Relaxed structures: La2Pd6B

Films of La2Pd6B with (0001) faces were cut to different thicknesses. Each has the bulk's composition, and bare surfaces. Indices refer to the conventional cell of the ordered crystal (P-3m1). The in-plane lattice was held at the bulk's, and all atoms relaxed.

The (0001) surface of La2Pd6B (P-3m1), 5.3 Å film, relaxed in r2SCAN:
9
Lattice="5.861 0 0 -2.9305 5.0758 0 0 0 15.8023" pbc="T T F"
La 2.931 1.692 6.441
Pd 0 1.746 6.69
Pd -1.419 4.203 6.69
Pd 1.419 4.203 6.69
B 0 0 7.901
Pd 1.512 0.873 9.113
Pd 4.349 0.873 9.113
Pd 2.931 3.33 9.113
La 0 3.384 9.362

The (0001) surface of La2Pd6B (P-3m1), 5.3 Å film, relaxed in PBEsol:
9
Lattice="5.8016 0 0 -2.9008 5.0243 0 0 0 15.8023" pbc="T T F"
La 2.901 1.675 6.46
Pd 0 1.733 6.699
Pd -1.4 4.158 6.699
Pd 1.4 4.158 6.699
B 0 0 7.901
Pd 1.501 0.866 9.103
Pd 4.301 0.866 9.103
Pd 2.901 3.292 9.103
La 0 3.35 9.342

The (0001) surface of La2Pd6B (P-3m1), 10.6 Å film, relaxed in r2SCAN:
18
Lattice="5.861 0 0 -2.9305 5.0758 0 0 0 21.0938" pbc="T T F"
La 2.931 1.692 6.441
Pd 0 1.72 6.662
Pd -1.441 4.216 6.662
Pd 1.441 4.216 6.662
B 0 0 7.898
La 0 3.384 9.202
Pd 1.458 0.842 9.252
Pd 4.403 0.842 9.252
Pd 2.93 3.392 9.252
Pd 0 1.684 11.842
Pd -1.472 4.234 11.842
Pd 1.472 4.234 11.842
La 2.931 1.692 11.892
B 0 0 13.196
Pd 1.489 0.86 14.432
Pd 4.372 0.86 14.432
Pd 2.931 3.356 14.432
La 0 3.384 14.652

The (0001) surface of La2Pd6B (P-3m1), 10.6 Å film, relaxed in PBEsol:
18
Lattice="5.8016 0 0 -2.9008 5.0243 0 0 0 21.0938" pbc="T T F"
La 2.901 1.675 6.505
Pd 0 1.707 6.712
Pd -1.423 4.171 6.712
Pd 1.423 4.171 6.712
B 0 0 7.943
La 0 3.35 9.213
Pd 1.445 0.834 9.288
Pd 4.356 0.834 9.288
Pd 2.901 3.355 9.288
Pd 0 1.669 11.805
Pd -1.455 4.19 11.805
Pd 1.455 4.19 11.805
La 2.901 1.675 11.881
B 0 0 13.151
Pd 1.478 0.853 14.381
Pd 4.324 0.853 14.381
Pd 2.901 3.318 14.381
La 0 3.35 14.589

The (0001) surface of La2Pd6B (P-3m1), 15.9 Å film, relaxed in r2SCAN:
27
Lattice="5.861 0 0 -2.9305 5.0758 0 0 0 26.3853" pbc="T T F"
La 2.931 1.692 6.417
Pd 0 1.712 6.601
Pd -1.448 4.22 6.601
Pd 1.448 4.22 6.601
B 0 0 7.857
La 0 3.384 9.127
Pd 1.459 0.842 9.224
Pd 4.402 0.842 9.224
Pd 2.93 3.391 9.224
Pd 0 1.651 11.79
Pd -1.501 4.25 11.79
Pd 1.501 4.25 11.79
La 2.931 1.692 11.93
B 0 0 13.193
La 0 3.384 14.455
Pd 1.43 0.826 14.596
Pd 4.431 0.826 14.596
Pd 2.931 3.425 14.596
Pd 0 1.685 17.161
Pd -1.471 4.233 17.161
Pd 1.471 4.233 17.161
La 2.931 1.692 17.258
B 0 0 18.529
Pd 1.483 0.856 19.784
Pd 4.378 0.856 19.784
Pd 2.931 3.364 19.784
La 0 3.384 19.968

The (0001) surface of La2Pd6B (P-3m1), 15.9 Å film, relaxed in PBEsol:
27
Lattice="5.8016 0 0 -2.9008 5.0243 0 0 0 26.3853" pbc="T T F"
La 2.901 1.675 6.511
Pd 0 1.7 6.69
Pd -1.429 4.174 6.69
Pd 1.429 4.174 6.69
B 0 0 7.939
La 0 3.35 9.181
Pd 1.446 0.835 9.296
Pd 4.355 0.835 9.296
Pd 2.901 3.354 9.296
Pd 0 1.639 11.799
Pd -1.482 4.205 11.799
Pd 1.482 4.205 11.799
La 2.901 1.675 11.954
B 0 0 13.193
La 0 3.35 14.431
Pd 1.419 0.819 14.586
Pd 4.383 0.819 14.586
Pd 2.901 3.386 14.586
Pd 0 1.67 17.089
Pd -1.454 4.189 17.089
Pd 1.454 4.189 17.089
La 2.901 1.675 17.204
B 0 0 18.447
Pd 1.472 0.85 19.695
Pd 4.329 0.85 19.695
Pd 2.901 3.324 19.695
La 0 3.35 19.874

The (0001) surface of La2Pd6B (P-3m1), 21.2 Å film, relaxed in r2SCAN:
36
Lattice="5.861 0 0 -2.9305 5.0758 0 0 0 31.6767" pbc="T T F"
La 2.931 1.692 6.375
Pd 0 1.713 6.564
Pd -1.447 4.219 6.564
Pd 1.447 4.219 6.564
B 0 0 7.817
La 0 3.384 9.093
Pd 1.458 0.842 9.182
Pd 4.403 0.842 9.182
Pd 2.93 3.392 9.182
Pd 0 1.645 11.743
Pd -1.506 4.253 11.743
Pd 1.506 4.253 11.743
La 2.931 1.692 11.89
B 0 0 13.158
La 0 3.384 14.398
Pd 1.432 0.827 14.565
Pd 4.429 0.827 14.565
Pd 2.931 3.422 14.565
Pd 0 1.654 17.112
Pd -1.498 4.249 17.112
Pd 1.498 4.249 17.112
La 2.931 1.692 17.278
B 0 0 18.519
La 0 3.384 19.787
Pd 1.425 0.823 19.934
Pd 4.436 0.823 19.934
Pd 2.93 3.43 19.934
Pd 0 1.684 22.495
Pd -1.472 4.234 22.495
Pd 1.472 4.234 22.495
La 2.931 1.692 22.584
B 0 0 23.86
Pd 1.483 0.856 25.113
Pd 4.378 0.856 25.113
Pd 2.931 3.363 25.113
La 0 3.384 25.302

The (0001) surface of La2Pd6B (P-3m1), 21.2 Å film, relaxed in PBEsol:
36
Lattice="5.8016 0 0 -2.9008 5.0243 0 0 0 31.6767" pbc="T T F"
La 2.901 1.675 6.508
Pd 0 1.701 6.691
Pd -1.428 4.174 6.691
Pd 1.428 4.174 6.691
B 0 0 7.936
La 0 3.35 9.185
Pd 1.446 0.835 9.29
Pd 4.355 0.835 9.29
Pd 2.901 3.354 9.29
Pd 0 1.634 11.791
Pd -1.486 4.208 11.791
Pd 1.486 4.208 11.791
La 2.901 1.675 11.951
B 0 0 13.195
La 0 3.35 14.413
Pd 1.422 0.821 14.591
Pd 4.38 0.821 14.591
Pd 2.901 3.382 14.591
Pd 0 1.642 17.085
Pd -1.479 4.203 17.085
Pd 1.479 4.203 17.085
La 2.901 1.675 17.264
B 0 0 18.482
La 0 3.35 19.726
Pd 1.415 0.817 19.886
Pd 4.387 0.817 19.886
Pd 2.901 3.391 19.886
Pd 0 1.67 22.387
Pd -1.455 4.189 22.387
Pd 1.455 4.189 22.387
La 2.901 1.675 22.492
B 0 0 23.741
Pd 1.473 0.85 24.986
Pd 4.329 0.85 24.986
Pd 2.901 3.324 24.986
La 0 3.35 25.169
